Tetragonal TmPt3Ni12 from first principles

The starting structure is that of HfNi12Al3 (P4/mmm), with Hf replaced by Tm, and Al replaced by Pt.

VASP relaxed the atoms and the lattice in PBE, with PBE PAW potentials (Ni_pv, Tm_3, Pt), a 520 eV cutoff, Gaussian smearing of 0.1 eV and 7×7×2 k-points along the computed cell's own vectors. The spins are collinear and spin–orbit coupling is left out, so no moment has an orbital part. An atom's moment is the part within a sphere round it, so the atoms' moments needn't add up to the cell's. In a test, such moments on V to Ni lay typically 0.2 to 0.4 μB from measured ordered moments. In a test, a search of spin orders like the one below ended with antiparallel spins for three in four known antiferromagnets, and with parallel ones for seven in eight ferromagnets.

Computing times, on virtual CPUs of a shared Intel Xeon server
Method | k-points | Work | Runs | Total CPU time
PBE (VASP) | 7×7×2 | 1 cell of 16 atoms, relaxed | 4 | 3.5 h
A total includes any relaxation, mostly from another method's geometry, and further runs for band edges, spin states, other properties or references, whose cells and meshes can differ.

The 4f electrons of Tm are frozen in the core, as in Tm³⁺, so no computed moment includes theirs. By Hund's rules the free ion has 7 μB, from spin and orbit together, and a crystal's field can lower that. The PBE formation energy is against the pure elements, each relaxed by the same method, and has no fitted corrections. In a test on known compounds, such values lay typically 0.05 eV per atom from measured enthalpies, and over 0.18 in one case of ten. It doesn't show whether the crystal is stable against other compounds.

Property | Method and value
Net spin moment of the 16-atom cell, without the 4f electrons of Tm | PBE gives 6.76 μB
Formation energy | PBE gives −0.109 eV/atom
Volume | PBE gives 12.51 Å³ per atom

In PBE the state given has parallel spins, and no gap or one of under 0.1 eV. Its spins started with sizes of 1.5 μB on Ni. The crystal was first relaxed from a start with parallel spins, and two other patterns of signs were then tried at that geometry. The first state is the one given. The nearest other had antiparallel spins that don't cancel, with a net moment of 0.37 μB for this cell, and lay 26 meV per atom of Ni above it. An order that wasn't tried may lie lower. The relaxation kept the symmetry of the atoms and their starting spins. Any distortions of under 0.02 Å were then averaged out.

The crystal is tetragonal, P4/mmm (No. 123), with a = 3.681 Å, c = 14.771 Å. These and the sites are of the conventional cell, and the computed one has 16 atoms.

Element | Site | Position | Spin moment in PBE, without the 4f electrons of Tm (μB)
Ni | 1c | 1/2, 1/2, 0 | 0.08
Ni | 2h | 1/2, 1/2, 0.2546 | 0.53
Ni | 1d | 1/2, 1/2, 1/2 | 0.78
Ni | 4i | 0, 1/2, 0.1346 | 0.34
Ni | 4i | 0, 1/2, 0.3777 | 0.74
Tm | 1a | 0, 0, 0 | −0.10
Pt | 2g | 0, 0, 0.2563 | 0.30
Pt | 1b | 0, 0, 1/2 | 0.31